Relaxed structures from a DFT study of I on Si's site in MoSi2 (P6222)

They can include metastable forms and reference structures, such as a clean host or a free molecule. Learned potentials proposed many of the starting structures, and made any amorphous part.

A periodic cell (IMo24Si47, charge +2, atomic moments summing to 0.8 μB), relaxed in r2SCAN:
72
Lattice="0 -7.9397 -6.5772 0 -7.9397 6.5772 -9.1679 0 -6.5772" pbc="T T T"
Si -8.033 -8.606 -10.944
Mo -8.029 -9.926 -8.766
Si -5.713 -8.589 -8.769
Si -8.051 -7.287 -8.763
Mo -5.731 -5.95 -8.767
Si -7.999 -4.62 -8.759
I -9.156 -14.578 -6.587
Si -6.774 -13.147 -6.567
Si -6.861 -10.595 -6.581
Si -4.598 -9.236 -6.585
Mo -6.875 -7.941 -6.58
Mo -2.332 -7.944 -6.574
Si -9.162 -6.652 -6.58
Si -4.59 -6.646 -6.581
Si -6.881 -5.266 -6.584
Mo -4.594 -3.958 -6.568
Si -6.86 -2.67 -6.581
Si -5.696 -15.23 -4.374
Si -5.728 -12.548 -4.361
Si -7.994 -11.266 -4.379
Si -3.416 -11.25 -4.387
Mo -5.725 -9.92 -4.39
Mo -1.153 -9.926 -4.383
Si -8.039 -8.629 -4.434
Si -3.48 -8.604 -4.384
Si -5.715 -7.29 -4.396
Mo -3.438 -5.954 -4.382
Mo -8.021 -5.948 -4.415
Si -5.752 -4.614 -4.387
Si -1.181 -4.613 -4.357
Si -8.004 -3.313 -4.388
Si -3.429 -3.312 -4.381
Mo -5.736 -1.98 -4.384
Mo -7.988 -13.873 -4.333
Si -1.231 -7.346 -4.231
Si -7.943 -7.347 -2.358
Si -3.481 -15.229 -2.203
Mo -1.179 -13.881 -2.248
Si -3.439 -12.553 -2.213
Si -5.759 -11.254 -2.191
Si -1.185 -11.261 -2.201
Mo -8.027 -9.922 -2.203
Mo -3.443 -9.928 -2.19
Si -5.68 -8.607 -2.193
Si -3.462 -7.29 -2.184
Mo -5.731 -5.957 -2.201
Mo -1.158 -5.947 -2.167
Si -7.981 -4.606 -2.223
Si -3.413 -4.619 -2.189
Si -5.75 -3.318 -2.193
Si -1.176 -3.317 -2.191
Mo -3.438 -1.983 -2.197
Si -1.129 -8.629 -2.15
Si -2.403 -13.153 -0.016
Mo -0.003 -11.904 -0.002
Si -2.286 -10.598 0.001
Si -4.578 -9.242 0.009
Si -0.009 -9.229 -0.008
Mo -6.832 -7.958 0.001
Mo -2.286 -7.942 0.01
Si -4.562 -6.647 0.002
Si -2.303 -5.269 0.002
Mo -4.571 -3.962 0.002
Mo 0 -3.969 0.005
Si -2.296 -2.672 -0.001
Si -0.013 -1.453 0
Mo -1.14 -9.927 2.18
Si -3.452 -8.588 2.195
Si -1.128 -7.289 2.182
Mo -3.443 -5.949 2.186
Si -1.17 -4.617 2.178
Si -1.135 -8.61 4.365

A periodic cell (IMo54Si107, charge +1, atomic moments summing to 1.6 μB), relaxed in r2SCAN:
162
Lattice="0 0 13.1544 13.7519 0 0 6.876 11.9095 0" pbc="T T T"
Si 4.601 1.292 0.006
Si 9.15 1.293 -0.001
Si 2.403 2.738 0.026
Si 6.876 2.669 0.002
Mo 4.599 3.976 0.004
Mo 9.154 3.974 0.003
Mo 13.762 3.988 0.021
Si 6.877 5.264 0.002
Si 11.458 5.286 0.005
Si 16.052 5.289 0.007
Si 4.583 6.632 0.004
Si 9.169 6.631 0.002
Si 13.752 6.657 0.004
Mo 6.875 7.925 0.003
Mo 11.462 7.94 0.006
Mo 16.041 7.94 -0.001
Si 13.751 9.241 0.002
Si 18.318 9.227 0.007
Si 6.873 10.442 -0.001
Si 11.474 10.604 0.008
Mo 9.212 11.894 0.001
Mo 13.751 11.905 0.003
Si 3.473 0.647 2.21
Si 8.036 0.647 2.199
Mo 5.735 1.983 2.197
Mo 10.314 1.978 2.198
Si 3.442 3.336 2.229
Si 7.997 3.321 2.199
Si 12.57 3.342 2.232
Si 5.754 4.619 2.203
Si 10.325 4.622 2.196
Si 14.933 4.63 2.207
Mo 8.016 5.956 2.194
Mo 12.6 5.965 2.198
Mo 17.193 5.964 2.202
Si 5.704 7.281 2.203
Si 10.293 7.29 2.196
Si 14.876 7.291 2.2
Si 8.046 8.581 2.198
Si 12.627 8.586 2.197
Si 17.205 8.58 2.203
Mo 10.311 9.923 2.195
Mo 14.897 9.922 2.198
Mo 19.472 9.912 2.204
Si 8.009 11.239 2.213
Si 17.141 11.239 2.197
Si 12.592 11.258 2.199
Mo 1.182 1.996 2.269
Si 12.529 0.581 2.36
Si 1.124 0.641 4.399
Si 5.714 0.646 4.39
Si 10.288 0.64 4.403
Mo 3.455 1.989 4.397
Mo 8.026 1.982 4.386
Mo 12.593 1.988 4.416
Si 5.751 3.319 4.394
Si 10.328 3.325 4.394
Si 14.927 3.333 4.402
Si 3.424 4.628 4.399
Si 8 4.617 4.389
Si 12.584 4.627 4.397
Mo 5.732 5.952 4.391
Mo 10.312 5.953 4.384
Mo 14.9 5.956 4.389
Si 8.04 7.286 4.39
Si 12.626 7.292 4.389
Si 17.207 7.289 4.395
Si 5.707 8.572 4.392
Si 10.296 8.582 4.386
Si 14.876 8.585 4.392
Mo 8.02 9.917 4.387
Mo 12.606 9.921 4.385
Mo 17.182 9.917 4.394
Si 19.493 11.218 4.439
Si 10.34 11.258 4.389
Si 14.914 11.256 4.391
Si 4.589 1.299 6.577
Si 9.16 1.298 6.581
Si 13.752 1.29 6.579
Si 2.299 2.673 6.574
Si 6.875 2.668 6.579
Si 11.45 2.673 6.583
Mo 4.588 3.974 6.584
Mo 9.163 3.976 6.576
Mo 13.751 3.974 6.58
Si 6.875 5.267 6.579
Si 11.457 5.273 6.577
Si 16.044 5.273 6.582
Si 4.583 6.633 6.582
Si 9.168 6.633 6.576
Si 13.751 6.637 6.58
Mo 6.876 7.935 6.58
Mo 11.459 7.936 6.577
Mo 16.044 7.936 6.585
Si 9.172 9.233 6.573
Si 13.751 9.239 6.579
Si 18.33 9.232 6.584
Si 6.874 10.591 6.578
Si 11.462 10.604 6.576
Si 16.038 10.604 6.582
Mo 9.167 11.9 6.569
Mo 13.751 11.906 6.58
Mo 18.335 11.9 6.59
Mo 1.159 1.987 8.746
Si 8.006 11.215 8.717
Si 3.463 0.638 8.758
Si 8.035 0.645 8.769
Si 12.622 0.638 8.757
Mo 5.727 1.981 8.772
Mo 10.292 1.989 8.757
Si 3.422 3.322 8.767
Si 8 3.318 8.765
Si 12.578 3.332 8.752
Si 5.749 4.616 8.771
Si 10.326 4.626 8.762
Si 14.917 4.624 8.763
Mo 3.436 5.952 8.775
Mo 8.02 5.95 8.77
Mo 12.604 5.955 8.771
Si 5.71 7.284 8.768
Si 10.297 7.285 8.765
Si 14.878 7.289 8.773
Si 8.044 8.569 8.766
Si 12.626 8.583 8.767
Si 17.207 8.581 8.772
Mo 5.729 9.914 8.768
Mo 10.321 9.916 8.764
Mo 14.898 9.92 8.773
Si 12.59 11.254 8.768
Si 17.163 11.256 8.767
Si 1.224 0.575 10.796
Si 10.27 0.641 10.944
Mo 12.568 1.976 10.879
Si 10.312 3.331 10.931
Si 14.93 3.34 10.936
Si 19.497 11.233 10.94
Si 5.714 0.645 10.96
Mo 3.436 1.979 10.963
Mo 8.015 1.981 10.962
Si 5.753 3.319 10.96
Si 3.424 4.62 10.966
Si 7.997 4.617 10.957
Si 12.576 4.622 10.958
Mo 5.735 5.954 10.966
Mo 10.313 5.96 10.961
Mo 14.899 5.958 10.966
Si 8.05 7.279 10.957
Si 12.628 7.288 10.961
Si 17.211 7.289 10.964
Si 5.706 8.578 10.958
Si 10.298 8.576 10.956
Si 14.876 8.585 10.963
Mo 8.029 9.907 10.952
Mo 12.606 9.919 10.961
Mo 17.19 9.922 10.966
Si 10.364 11.236 10.963
Si 14.91 11.256 10.96
Si 11.347 2.738 13.137
Si 9.187 9.229 13.149
I 13.747 1.32 13.15
Si 16.027 10.602 13.15
Mo 18.296 11.898 13.152

A periodic cell (IMo54Si107, charge +2, atomic moments summing to 0.8 μB), relaxed in r2SCAN:
162
Lattice="0 0 13.1544 13.7519 0 0 6.876 11.9095 0" pbc="T T T"
I 13.752 1.305 -0.001
Si 2.405 2.731 0.014
Mo 9.157 3.974 -0.001
Mo 13.752 3.98 -0.001
Si 16.05 5.29 0
Si 4.583 6.634 0
Mo 6.876 7.926 0
Mo 11.461 7.938 0
Si 18.317 9.225 0.004
Si 11.476 10.6 0.004
Mo 13.752 11.905 -0.001
Mo 18.292 11.893 0.002
Si 3.48 0.641 2.201
Si 8.034 0.645 2.196
Mo 1.179 2.004 2.242
Mo 5.733 1.984 2.191
Mo 10.312 1.979 2.194
Si 3.442 3.333 2.221
Si 7.998 3.319 2.196
Si 12.563 3.341 2.228
Si 5.756 4.617 2.198
Si 10.324 4.622 2.194
Si 14.93 4.629 2.202
Mo 3.44 5.957 2.195
Mo 8.02 5.954 2.189
Mo 12.608 5.954 2.185
Si 5.705 7.279 2.2
Si 10.295 7.289 2.191
Si 14.879 7.291 2.196
Si 8.049 8.576 2.197
Si 12.626 8.585 2.193
Si 17.206 8.578 2.2
Mo 5.725 9.91 2.2
Mo 10.313 9.921 2.19
Mo 14.896 9.919 2.192
Si 8.016 11.233 2.209
Si 17.137 11.236 2.195
Si 12.593 11.255 2.195
Si 12.513 0.577 2.357
Si 1.127 0.642 4.393
Si 5.715 0.644 4.385
Si 10.286 0.638 4.399
Mo 3.447 1.985 4.386
Mo 8.025 1.981 4.383
Mo 12.597 1.986 4.406
Si 5.752 3.317 4.389
Si 10.328 3.323 4.391
Si 14.921 3.331 4.4
Si 3.423 4.624 4.394
Si 8.001 4.614 4.386
Si 12.586 4.627 4.395
Mo 5.731 5.95 4.387
Mo 10.316 5.953 4.379
Mo 14.899 5.954 4.385
Si 8.041 7.284 4.388
Si 12.627 7.29 4.384
Si 17.208 7.286 4.39
Si 5.707 8.57 4.389
Si 10.297 8.581 4.383
Si 14.877 8.583 4.389
Mo 8.022 9.918 4.385
Mo 12.607 9.92 4.382
Mo 17.186 9.916 4.389
Si 19.498 11.217 4.436
Si 10.339 11.256 4.386
Si 14.914 11.254 4.388
Si 4.59 1.298 6.571
Si 9.164 1.298 6.579
Si 13.753 1.291 6.575
Si 2.299 2.67 6.57
Si 6.876 2.666 6.575
Si 11.453 2.67 6.58
Mo 4.587 3.972 6.577
Mo 9.166 3.971 6.575
Mo 13.752 3.971 6.576
Si 6.877 5.267 6.575
Si 11.459 5.273 6.574
Si 16.047 5.273 6.576
Si 4.584 6.633 6.578
Si 9.169 6.633 6.573
Si 13.752 6.637 6.575
Mo 6.877 7.935 6.576
Mo 11.46 7.935 6.574
Mo 16.045 7.936 6.579
Si 9.174 9.231 6.57
Si 13.753 9.237 6.575
Si 18.332 9.231 6.581
Si 6.876 10.591 6.575
Si 11.464 10.604 6.572
Si 16.041 10.604 6.578
Mo 9.169 11.902 6.568
Mo 13.752 11.906 6.576
Mo 18.336 11.902 6.584
Mo 1.156 1.986 8.744
Si 8.008 11.216 8.715
Si 3.466 0.638 8.752
Si 8.038 0.645 8.766
Si 12.625 0.643 8.758
Mo 5.728 1.981 8.768
Mo 10.305 1.986 8.764
Si 3.426 3.322 8.761
Si 8.001 3.317 8.763
Si 12.584 3.331 8.751
Si 5.751 4.615 8.765
Si 10.329 4.624 8.758
Si 14.918 4.628 8.756
Mo 3.437 5.953 8.771
Mo 8.022 5.95 8.764
Mo 12.606 5.955 8.765
Si 5.712 7.284 8.764
Si 10.297 7.286 8.762
Si 14.879 7.29 8.767
Si 8.045 8.57 8.763
Si 12.627 8.584 8.762
Si 17.207 8.582 8.768
Mo 5.731 9.918 8.766
Mo 10.319 9.917 8.761
Mo 14.898 9.92 8.769
Si 12.591 11.254 8.764
Si 17.167 11.256 8.765
Si 1.239 0.577 10.795
Si 10.272 0.642 10.949
Mo 12.573 2.005 10.909
Si 10.312 3.334 10.931
Si 14.942 3.342 10.924
Si 12.573 4.628 10.95
Si 19.49 11.234 10.942
Si 5.718 0.645 10.956
Mo 3.44 1.98 10.957
Mo 8.02 1.984 10.959
Si 5.756 3.319 10.956
Si 3.428 4.622 10.957
Si 7.996 4.617 10.953
Mo 5.732 5.953 10.962
Mo 10.312 5.957 10.957
Mo 14.897 5.955 10.967
Si 8.049 7.28 10.953
Si 12.627 7.292 10.955
Si 17.211 7.289 10.96
Si 5.704 8.576 10.954
Si 10.298 8.578 10.952
Si 14.878 8.585 10.959
Mo 8.028 9.911 10.952
Mo 12.609 9.919 10.959
Mo 17.192 9.921 10.962
Si 10.368 11.238 10.958
Si 14.913 11.256 10.956
Si 11.347 2.728 13.138
Si 9.188 9.226 13.147
Si 16.028 10.601 13.146
Si 4.605 1.289 13.153
Si 9.148 1.29 13.152
Si 6.876 2.667 13.152
Mo 4.596 3.974 13.153
Si 6.877 5.265 13.152
Si 11.456 5.289 13.15
Si 9.168 6.634 13.151
Si 13.752 6.659 13.152
Mo 16.043 7.939 13.152
Si 13.753 9.239 13.152
Si 6.875 10.44 13.152
Mo 9.214 11.891 13.151

A periodic cell (IMo54Si107, charge +3), relaxed in r2SCAN:
162
Lattice="0 0 13.1544 13.7519 0 0 6.876 11.9095 0" pbc="T T T"
Si 9.149 1.291 -0.001
I 13.75 1.294 -0.001
Si 2.403 2.739 0.019
Si 6.874 2.671 -0.001
Si 16.048 5.291 0.001
Si 4.582 6.638 -0.001
Si 9.167 6.638 -0.001
Si 13.75 6.662 -0.001
Mo 16.042 7.942 0
Si 13.75 9.24 -0.001
Si 18.316 9.228 0.002
Si 11.475 10.602 0.008
Mo 9.189 11.9 0.002
Si 3.478 0.644 2.204
Si 8.034 0.65 2.198
Mo 1.175 1.989 2.228
Mo 5.732 1.983 2.191
Mo 10.321 1.977 2.19
Si 3.443 3.33 2.222
Si 7.995 3.32 2.195
Si 12.562 3.344 2.227
Si 5.756 4.62 2.197
Si 10.324 4.624 2.192
Si 14.927 4.63 2.2
Mo 3.439 5.955 2.193
Mo 8.02 5.954 2.19
Mo 12.61 5.951 2.183
Si 5.704 7.282 2.196
Si 10.295 7.288 2.191
Si 14.877 7.291 2.197
Si 8.05 8.577 2.198
Si 12.626 8.588 2.193
Si 17.203 8.582 2.201
Mo 10.311 9.923 2.191
Mo 14.897 9.922 2.191
Mo 19.472 9.932 2.194
Si 8.024 11.233 2.221
Si 17.134 11.24 2.195
Si 12.591 11.256 2.197
Si 12.509 0.585 2.365
Si 1.128 0.648 4.396
Si 5.711 0.648 4.386
Si 10.285 0.643 4.399
Mo 3.44 1.985 4.386
Mo 8.022 1.984 4.381
Mo 12.6 1.991 4.402
Si 5.75 3.318 4.388
Si 10.327 3.322 4.388
Si 14.919 3.331 4.398
Si 3.42 4.626 4.395
Si 7.999 4.618 4.386
Si 12.585 4.632 4.396
Mo 5.728 5.954 4.382
Mo 10.312 5.953 4.377
Mo 14.896 5.955 4.383
Si 8.04 7.283 4.388
Si 12.626 7.29 4.383
Si 17.206 7.287 4.389
Si 5.705 8.575 4.386
Si 10.296 8.584 4.383
Si 14.874 8.587 4.388
Mo 8.015 9.918 4.382
Mo 12.605 9.922 4.382
Mo 17.185 9.92 4.388
Si 19.495 11.216 4.441
Si 10.339 11.255 4.389
Si 14.912 11.256 4.387
Si 4.587 1.3 6.573
Si 9.162 1.299 6.579
Si 13.75 1.296 6.576
Si 2.296 2.674 6.573
Si 6.874 2.668 6.577
Si 11.452 2.674 6.579
Mo 4.584 3.97 6.576
Mo 9.165 3.97 6.574
Mo 13.75 3.975 6.575
Si 6.875 5.268 6.576
Si 11.456 5.274 6.575
Si 16.045 5.274 6.578
Si 4.582 6.634 6.578
Si 9.167 6.634 6.575
Si 13.75 6.639 6.576
Mo 6.874 7.934 6.575
Mo 11.459 7.936 6.572
Mo 16.042 7.936 6.577
Si 9.171 9.23 6.571
Si 13.751 9.238 6.576
Si 18.331 9.23 6.582
Si 6.874 10.59 6.576
Si 11.462 10.605 6.575
Si 16.038 10.605 6.578
Mo 9.167 11.903 6.569
Mo 13.75 11.907 6.575
Mo 18.333 11.903 6.58
Si 8.006 11.216 8.711
Si 3.462 0.644 8.753
Si 8.037 0.648 8.766
Si 12.62 0.648 8.755
Mo 5.725 1.984 8.773
Mo 10.308 1.985 8.767
Mo 14.9 1.991 8.751
Si 3.422 3.322 8.763
Si 7.999 3.318 8.764
Si 12.582 3.331 8.753
Si 5.749 4.618 8.766
Si 10.328 4.626 8.757
Si 14.915 4.633 8.756
Mo 3.436 5.953 8.776
Mo 8.02 5.954 8.771
Mo 12.604 5.955 8.771
Si 5.71 7.283 8.764
Si 10.295 7.287 8.763
Si 14.876 7.29 8.769
Si 8.044 8.576 8.766
Si 12.626 8.587 8.764
Si 17.204 8.584 8.768
Mo 5.734 9.918 8.771
Mo 10.316 9.92 8.765
Mo 14.896 9.922 8.772
Si 12.588 11.256 8.765
Si 17.162 11.255 8.763
Si 1.239 0.585 10.787
Si 10.27 0.644 10.948
Mo 12.576 1.99 10.924
Si 10.306 3.331 10.929
Si 14.939 3.345 10.925
Si 19.477 11.234 10.931
Si 5.714 0.65 10.954
Mo 3.427 1.978 10.963
Mo 8.017 1.983 10.962
Si 5.754 3.321 10.957
Si 3.424 4.624 10.959
Si 7.992 4.62 10.954
Si 12.574 4.63 10.952
Mo 5.729 5.954 10.962
Mo 10.31 5.956 10.96
Mo 14.891 5.951 10.971
Si 8.045 7.282 10.956
Si 12.624 7.291 10.955
Si 17.207 7.288 10.961
Si 5.698 8.577 10.954
Si 10.297 8.583 10.951
Si 14.874 8.588 10.959
Mo 8.028 9.932 10.959
Mo 12.603 9.922 10.962
Mo 17.189 9.923 10.962
Si 10.367 11.241 10.957
Si 14.91 11.256 10.955
Si 11.345 2.738 13.134
Si 16.024 10.602 13.144
Mo 18.311 11.9 13.149
Mo 6.874 0 13.152
Si 4.6 1.291 13.153
Mo 4.595 3.975 13.153
Mo 9.153 3.975 13.152
Mo 13.751 3.97 13.153
Si 6.874 5.266 13.153
Si 11.453 5.291 13.151
Mo 6.874 7.935 13.152
Mo 11.459 7.942 13.15
Si 9.184 9.229 13.151
Si 6.872 10.442 13.152

A periodic cell (IMo54Si107, charge -1), relaxed in r2SCAN:
162
Lattice="0 0 13.1544 13.7519 0 0 6.876 11.9095 0" pbc="T T T"
Si 4.595 1.297 0.012
Si 6.883 2.668 0.003
Mo 4.609 3.975 0.01
Mo 9.164 3.973 0.001
Si 6.884 5.265 0.003
Si 11.486 5.286 0.017
Si 16.065 5.299 0.028
Si 4.592 6.635 0.005
Si 9.18 6.633 0.006
Si 13.767 6.647 0.018
Mo 11.467 7.938 0.006
Mo 16.051 7.944 -0.001
Si 13.755 9.237 0.005
Si 18.329 9.229 0.004
Si 11.468 10.612 0.007
Mo 13.756 11.906 0.003
Si 2.386 2.747 0.051
Mo 13.828 4.041 0.158
Si 3.462 0.667 2.214
Si 8.045 0.651 2.195
Mo 5.747 1.988 2.199
Mo 10.316 1.987 2.201
Si 3.452 3.342 2.24
Si 8.006 3.323 2.199
Si 5.766 4.625 2.205
Si 10.337 4.625 2.201
Si 14.968 4.652 2.247
Mo 3.467 5.977 2.213
Mo 8.027 5.954 2.196
Mo 12.589 5.985 2.23
Si 5.721 7.284 2.2
Si 10.304 7.292 2.202
Si 14.883 7.301 2.207
Si 8.054 8.592 2.192
Si 12.629 8.592 2.202
Si 17.22 8.591 2.201
Mo 5.735 9.903 2.195
Mo 10.319 9.931 2.198
Mo 14.905 9.928 2.197
Si 17.163 11.246 2.191
Si 7.993 11.274 2.183
Si 12.591 11.263 2.198
Si 12.571 0.607 2.325
Mo 1.207 2.039 2.331
Si 12.585 3.328 2.256
Si 1.122 0.639 4.398
Si 10.291 0.645 4.394
Si 5.716 0.653 4.392
Mo 3.476 1.998 4.418
Mo 8.024 1.983 4.387
Mo 12.584 1.985 4.431
Si 5.755 3.319 4.397
Si 10.332 3.327 4.394
Si 14.944 3.34 4.419
Si 3.436 4.637 4.409
Si 8.005 4.623 4.39
Si 12.586 4.628 4.4
Mo 5.74 5.954 4.394
Mo 10.309 5.956 4.392
Mo 14.913 5.971 4.404
Si 8.048 7.29 4.386
Si 12.631 7.3 4.397
Si 17.216 7.296 4.399
Si 5.715 8.579 4.385
Si 10.298 8.589 4.384
Si 14.881 8.595 4.394
Mo 8.025 9.921 4.377
Mo 12.61 9.928 4.39
Mo 17.184 9.92 4.392
Si 19.498 11.229 4.412
Si 10.345 11.262 4.383
Si 14.917 11.257 4.388
Si 4.594 1.29 6.585
Si 9.155 1.288 6.573
Si 13.756 1.277 6.574
Si 2.305 2.671 6.58
Si 6.876 2.666 6.581
Si 11.446 2.668 6.579
Mo 4.593 3.971 6.594
Mo 9.163 3.974 6.571
Mo 13.754 3.975 6.58
Si 6.878 5.261 6.582
Si 11.456 5.27 6.579
Si 16.046 5.271 6.595
Si 4.585 6.628 6.586
Si 9.167 6.629 6.576
Si 13.751 6.636 6.588
Mo 6.88 7.927 6.573
Mo 11.462 7.933 6.578
Mo 16.045 7.936 6.587
Si 9.174 9.23 6.569
Si 13.75 9.233 6.584
Si 18.33 9.224 6.576
Si 6.875 10.583 6.562
Si 11.462 10.602 6.577
Si 16.037 10.598 6.581
Mo 9.174 11.886 6.563
Mo 13.752 11.899 6.579
Mo 18.33 11.881 6.576
Si 12.626 0.596 8.719
Mo 1.173 1.967 8.724
Mo 10.259 1.989 8.733
Si 12.566 3.329 8.731
Mo 5.731 9.892 8.749
Si 8.008 11.198 8.708
Si 3.458 0.64 8.764
Si 8.034 0.642 8.766
Mo 5.729 1.974 8.776
Si 3.418 3.312 8.777
Si 8.003 3.308 8.762
Si 5.751 4.611 8.777
Si 10.326 4.621 8.765
Si 14.921 4.604 8.775
Mo 3.442 5.947 8.778
Mo 8.023 5.943 8.773
Mo 12.603 5.95 8.774
Si 5.712 7.273 8.767
Si 10.3 7.276 8.769
Si 14.879 7.277 8.778
Si 8.049 8.557 8.76
Si 12.628 8.575 8.775
Si 17.211 8.574 8.771
Mo 10.324 9.911 8.765
Mo 14.895 9.914 8.774
Si 12.589 11.248 8.771
Si 17.161 11.245 8.76
Mo 12.57 1.91 10.743
Si 1.202 0.559 10.783
Si 10.269 0.631 10.923
Si 10.339 3.312 10.925
Mo 8.018 9.879 10.937
Si 19.517 11.218 10.927
Si 5.708 0.645 10.966
Mo 3.438 1.985 10.971
Mo 8.015 1.979 10.963
Si 5.751 3.314 10.964
Si 14.881 3.321 10.968
Si 3.41 4.613 10.975
Si 8.004 4.609 10.959
Si 12.606 4.575 10.98
Mo 5.736 5.945 10.964
Mo 10.32 5.947 10.966
Mo 14.901 5.946 10.959
Si 8.055 7.267 10.958
Si 12.632 7.266 10.974
Si 17.216 7.282 10.964
Si 5.711 8.576 10.952
Si 10.302 8.57 10.958
Si 14.875 8.578 10.964
Mo 12.61 9.916 10.961
Mo 17.189 9.915 10.96
Si 10.358 11.231 10.965
Si 14.911 11.251 10.959
I 13.718 1.397 13.042
Si 9.162 1.294 13.147
Si 11.365 2.741 13.14
Si 9.191 9.233 13.144
Si 6.885 10.474 13.146
Si 16.035 10.61 13.149
Mo 9.227 11.885 13.137
Mo 18.284 11.895 13.145
Mo 6.883 7.926 13.151

A periodic cell (IMo54Si107, charge -3), relaxed in r2SCAN:
162
Lattice="0 0 13.1544 13.7519 0 0 6.876 11.9095 0" pbc="T T T"
Si 2.411 2.718 0.003
Si 6.872 2.66 0
Mo 4.593 3.976 0.002
Si 6.873 5.26 0.003
Si 4.579 6.633 -0.001
Si 9.165 6.636 -0.001
Mo 6.873 7.924 0.008
Mo 11.46 7.94 0.006
Mo 16.043 7.935 0.002
Si 18.322 9.236 0.015
Si 6.88 10.485 0
Mo 18.26 11.855 0.039
I 13.882 1.435 0.155
Si 8.047 0.644 2.188
Si 3.388 0.668 2.163
Mo 5.73 1.985 2.187
Mo 10.328 1.994 2.194
Si 3.386 3.293 2.23
Si 8.001 3.314 2.19
Si 12.64 3.318 2.208
Si 5.739 4.605 2.199
Si 10.354 4.612 2.185
Si 14.884 4.571 2.197
Mo 8.02 5.947 2.188
Mo 3.436 5.952 2.194
Mo 12.607 5.952 2.205
Si 5.707 7.273 2.2
Si 10.288 7.287 2.196
Si 14.877 7.267 2.187
Si 8.047 8.592 2.199
Si 12.635 8.583 2.195
Si 17.213 8.576 2.199
Mo 5.761 9.885 2.222
Mo 10.309 9.915 2.212
Mo 14.896 9.916 2.196
Si 8.039 11.248 2.231
Si 17.154 11.24 2.195
Si 12.569 11.264 2.188
Si 12.569 0.591 2.383
Mo 1.153 1.954 2.548
Si 10.301 0.647 4.398
Si 5.711 0.653 4.382
Mo 3.488 2.001 4.447
Mo 8.021 1.979 4.378
Si 5.741 3.306 4.393
Si 10.333 3.312 4.384
Si 3.432 4.627 4.393
Si 7.998 4.613 4.376
Si 12.578 4.606 4.389
Mo 5.728 5.947 4.385
Mo 10.31 5.951 4.381
Mo 14.904 5.967 4.392
Si 8.041 7.278 4.385
Si 12.627 7.285 4.38
Si 17.206 7.282 4.39
Si 5.708 8.565 4.396
Si 10.295 8.585 4.383
Si 14.879 8.584 4.384
Mo 8.022 9.895 4.417
Mo 12.613 9.921 4.38
Mo 17.182 9.916 4.388
Si 19.49 11.202 4.447
Si 10.344 11.276 4.377
Si 14.915 11.253 4.38
Si 1.104 0.582 4.484
Mo 12.548 1.966 4.479
Si 14.937 3.364 4.474
Si 4.605 1.288 6.58
Si 9.16 1.291 6.572
Si 13.741 1.283 6.602
Si 2.312 2.674 6.59
Si 6.881 2.673 6.571
Si 11.439 2.684 6.59
Mo 4.596 3.986 6.595
Mo 9.159 3.979 6.561
Mo 13.751 3.991 6.591
Si 6.876 5.267 6.575
Si 11.458 5.279 6.566
Si 16.054 5.279 6.582
Si 4.589 6.635 6.582
Si 9.167 6.631 6.57
Si 13.755 6.642 6.574
Mo 6.874 7.927 6.584
Mo 11.461 7.937 6.567
Mo 16.046 7.94 6.583
Si 9.176 9.225 6.578
Si 13.756 9.239 6.57
Si 18.332 9.236 6.589
Si 6.875 10.585 6.599
Si 11.466 10.6 6.565
Si 16.044 10.606 6.579
Mo 9.178 11.881 6.591
Mo 13.759 11.901 6.567
Mo 18.324 11.882 6.604
Mo 1.174 1.983 8.725
Mo 10.284 1.995 8.741
Si 12.567 3.337 8.744
Si 8.004 11.229 8.749
Si 3.475 0.642 8.756
Si 12.632 0.628 8.767
Si 8.041 0.653 8.764
Mo 5.748 1.977 8.754
Si 3.43 3.33 8.763
Si 8.005 3.316 8.761
Si 5.76 4.622 8.77
Si 10.319 4.634 8.751
Si 14.929 4.628 8.762
Mo 3.454 5.958 8.765
Mo 8.021 5.951 8.763
Mo 12.597 5.972 8.761
Si 5.71 7.288 8.775
Si 10.296 7.29 8.758
Si 14.88 7.301 8.762
Si 8.042 8.57 8.765
Si 12.63 8.592 8.76
Si 17.215 8.588 8.774
Mo 5.727 9.919 8.776
Mo 10.332 9.911 8.761
Mo 14.899 9.927 8.762
Si 12.601 11.252 8.759
Si 17.161 11.261 8.779
Si 1.172 0.602 10.834
Mo 12.555 2.038 10.824
Mo 3.465 1.995 10.926
Si 10.311 3.332 10.924
Si 14.934 3.324 10.899
Si 12.54 4.649 10.907
Mo 10.291 5.97 10.948
Mo 14.922 5.986 10.925
Mo 7.997 9.871 10.929
Si 10.373 11.227 10.922
Si 5.725 0.649 10.955
Si 10.311 0.664 10.957
Mo 8.014 1.988 10.96
Si 5.748 3.315 10.955
Si 3.427 4.625 10.957
Si 7.995 4.619 10.957
Mo 5.733 5.95 10.966
Si 8.033 7.28 10.956
Si 12.631 7.301 10.951
Si 17.207 7.291 10.956
Si 5.709 8.593 10.962
Si 10.287 8.58 10.952
Si 14.889 8.59 10.954
Mo 12.622 9.917 10.953
Mo 17.186 9.92 10.951
Si 14.928 11.261 10.96
Si 19.513 11.279 10.995
Mo 13.696 4.068 12.975
Mo 9.273 11.838 12.996
Si 9.169 1.295 13.148
Si 11.398 2.727 13.109
Si 11.453 5.294 13.132
Si 13.746 6.647 13.141
Si 9.188 9.233 13.137
Si 11.467 10.596 13.145
Si 4.587 1.276 13.153
Mo 9.154 3.971 13.15
Si 16.023 5.282 13.15
Si 13.756 9.241 13.152
Si 16.057 10.61 13.153
Mo 13.756 11.902 13.151
